Relaxed structures: ZnSnSSe

In ZnSnSSe at 6 GPa, every Zn atom was replaced by Ge or Cd. Each began in the structure of ZnSnSSe, and the atoms and the lattice relaxed at 6 GPa within its symmetry.

ZnSnSSe (Amm2), at 6 GPa, relaxed in vdW-DF (SIESTA):
{"group": "Amm2", "cell": {"a": 3.97, "b": 3.864, "c": 11.621}, "sites": [["S", "2a", 0, 0, 0.3506], ["Se", "2b", 0.5, 0, 0.6204], ["Sn", "2b", 0.5, 0, 0.8804], ["Zn", "2a", 0, 0, 0.1486]]}

GeSnSSe (Amm2), at 6 GPa, relaxed in vdW-DF (SIESTA):
{"group": "Amm2", "cell": {"a": 4.079, "b": 4.069, "c": 11.244}, "sites": [["Ge", "2a", 0, 0, 0.1345], ["S", "2a", 0, 0, 0.3489], ["Se", "2b", 0.5, 0, 0.6324], ["Sn", "2b", 0.5, 0, 0.8842]]}

CdSnSSe (Amm2), at 6 GPa, relaxed in PBEsol (GPAW):
{"group": "Amm2", "cell": {"a": 4.038, "b": 3.71, "c": 11.093}, "sites": [["Cd", "2a", 0, 0, 0.1385], ["S", "2a", 0, 0, 0.3689], ["Se", "2b", 0.5, 0, 0.6189], ["Sn", "2b", 0.5, 0, 0.8737]]}

CdSnSSe (Amm2), at 6 GPa, relaxed in vdW-DF (SIESTA):
{"group": "Amm2", "cell": {"a": 4.129, "b": 3.946, "c": 11.667}, "sites": [["Cd", "2a", 0, 0, 0.1403], ["S", "2a", 0, 0, 0.3637], ["Se", "2b", 0.5, 0, 0.6233], ["Sn", "2b", 0.5, 0, 0.8727]]}
